Crystal record: NbV3S8 (Imm2)

NbV3S8 was derived from NbS2 (P63/mmc) by replacing 75% of the Nb by V in an ordered pattern.

How was it computed?
r2SCAN+D3(BJ): meta-GGA DFT (our DFT code), gave the structure
rVV10: plane-wave DFT (our DFT code), relaxed for itself

Computing times, on virtual CPUs of a shared AMD EPYC server
Method | k-points | One run
r2SCAN+D3(BJ) (our DFT code) | 9×9×9 | 2.6 min on 4 CPUs
r2SCAN+D3(BJ) (VASP) | 9×9×9 | not given
rVV10 (our DFT code) | 9×9×9 | 2.4 min on 4 CPUs
HSE06+D3(BJ) (our DFT code) | 9×9×9 | 5.2 min on 16 CPUs
PBEsol+DMFT (w2dynamics) | 12×12×12 | not given
One run is the wall time to compute the 12-atom cell from scratch, at fixed geometry with those k-points, plus any analysis of its bands, orbitals and charges, which differs between methods. DMFT's k-points and times are for primitive cells, which can have fewer atoms, and one run covers its bands and all the iterations of its loop.

r2SCAN+D3(BJ) tends to overstate a metal's moments. The formation energy's elemental references include the S8 molecule. The density of states is a broadened average over interpolated bands, and can be 20% or more from the value at the Fermi level itself. Bulk NbV3S8 was computed with parallel spins. At its relaxed geometry under rVV10, one antiparallel start ends within 15 meV per magnetic atom, so the true order is left open. That test may not hold for r2SCAN+D3(BJ), which finds much larger moments.

Where are the atoms?
data_NbV3S8
_symmetry_space_group_name_H-M 'Imm2'
_symmetry_Int_Tables_number 44
_cell_length_a 3.223
_cell_length_b 23.865
_cell_length_c 5.574
_cell_angle_alpha 90
_cell_angle_beta 90
_cell_angle_gamma 90
loop_
_atom_site_label
_atom_site_fract_x
_atom_site_fract_y
_atom_site_fract_z
S1 0 0.1888 0.6666
S2 0 0.3115 0.6671
S3 0 0.0631 0.3419
S4 0 0.4348 0.324
V1 0 0.2499 0.0003
V2 0 0.5 0.0003
Nb1 0 0 0.9998

What does the calculation predict?
Property | r2SCAN+D3(BJ) | rVV10
Formation energy (eV/atom) | −1.150 | −1.027
Spin moment per atom (μB) | 0.31 | 0.27
Volume per atom (Å³) | 17.86 | 18.24
Density of states within 0.4 eV of E_F (states/eV per atom) | 0.30 | 0.49

It has no band gap in r2SCAN+D3(BJ), and the states at the Fermi level are mainly V d and Nb d. Dynamical mean-field theory (PBEsol+DMFT in w2dynamics; U = 3 eV and J = 0.48 eV on Nb d; U = 4.9 eV and J = 0.64 eV on V d; a static U of 3 eV on S p) describes the paramagnet at 600 K. Such results depend on U and J, and some true Mott insulators stay metals. The paramagnet is a metal whose quasiparticles are damped, so its mass enhancement is rough. It has a mass enhancement of 1.5 and no large unscreened d moment.

What is known of its stability?
Its r2SCAN+D3(BJ) energy of mixing from NbS2 and VS2 in the P63/mmc structure is +7 meV/atom.